Relaxed structures: Hg2SeS

One point defect at a time was put into Hg2SeS: Se vacancy; Hg-on-Se antisite. The perfect cell has 32 atoms. Its lattice was held, and the atoms relaxed.

A neutral Se vacancy in Hg2SeS (P-4m2), 32-atom cell, relaxed in LDA (VASP):
{"group": "I-42m", "cell": {"a": 11.915, "c": 11.929}, "sites": [["Hg", "8i", 0.0922, 0.0922, 0.5971], ["Hg", "8i", 0.129, 0.129, 0.1315], ["Hg", "16j", 0.1241, 0.3695, 0.8645], ["S", "16j", 0.0022, 0.2418, 0.7411], ["Se", "2a", 0, 0, 0], ["Se", "4c", 0, 0.5, 0], ["Se", "8i", 0.2406, 0.2406, 0.5038]]}

A neutral Hg-on-Se antisite in Hg2SeS (P-4m2), 32-atom cell, relaxed in LDA (VASP):
{"group": "I-42m", "cell": {"a": 11.915, "c": 11.929}, "sites": [["Hg", "2b", 0, 0, 0.5], ["Hg", "8i", 0.0957, 0.0957, 0.685], ["Hg", "8i", 0.1397, 0.1397, 0.1073], ["Hg", "16j", 0.1185, 0.3614, 0.3754], ["S", "16j", 0.0039, 0.2573, 0.2289], ["Se", "2a", 0, 0, 0], ["Se", "4c", 0, 0.5, 0], ["Se", "8i", 0.2213, 0.2213, 0.51]]}
